Crystal record: LaLuTa2O8 (C2)

This crystal was derived from LaYTa2O8 (C2; itself made from LaNbO4 by substitution) by replacing Y by Lu.

Method
VASP relaxed the cell in PBE, with PBE PAW potentials (O, La, Lu_3, Ta_pv), a 520 eV cutoff, Gaussian smearing of 0.02 eV. That geometry also served for the hybrid HSE06@PBE (GPAW). A copy was also relaxed with the machine-learned potential MACE-MPA-0+D3(BJ).

Computing times, on virtual CPUs of a shared server
Method | k-points | One run
PBE (VASP) | 5×5×6 | not given
r2SCAN (VASP) | 5×5×6 | not given
HSE06@PBE (GPAW) | 3×3×4 | 8.3 min on 6 CPUs
MACE-MPA-0+D3(BJ) | n/a | under 1 s on 1 CPU
One run is the wall time to compute the 12-atom cell from scratch, at fixed geometry with those k-points, plus any analysis of its bands, orbitals and charges, which differs between methods.

PBE (VASP): With the Lu_3 pseudopotential, Lu's bonds to O and F come out up to about 1% shorter than in all-electron runs with the same functional, and volumes up to 4% smaller.

Structure
The crystal is monoclinic, C2 (No. 5), with a = 7.103 Å, b = 11.212 Å, c = 5.124 Å, β = 130.1°. Its sites are O 4c (0.263, 0.4648, 0.536), 4c (0.257, 0.5289, 0.047), 4c (0.331, 0.2964, 0.072), 4c (0.139, 0.2104, 0.390); Lu 2a (0, 0.3670, 0); La 2b (0, 0.6325, 1/2); Ta 2a (0, 0.9004, 0), 2b (0, 0.0991, 1/2).

Stability
At 0 K, MACE-MPA-0+D3(BJ) finds no imaginary vibration in a supercell of 24 atoms.

Properties
Property | Method and value
Band gap (eV) | PBE gives 4.00, HSE06@PBE gives 5.90
Formation energy (eV/atom) | PBE gives −3.255, MACE-MPA-0+D3(BJ) gives −3.470
Volume per atom (Å³) | PBE gives 13.01, MACE-MPA-0+D3(BJ) gives 12.74
Bulk modulus (GPa) | MACE-MPA-0+D3(BJ) gives 154
Harmonic-mean hole mass (m_e) | PBE gives 1.98

In PBE the gap is indirect; the valence edge is mainly O p; the conduction edge is mainly Ta d.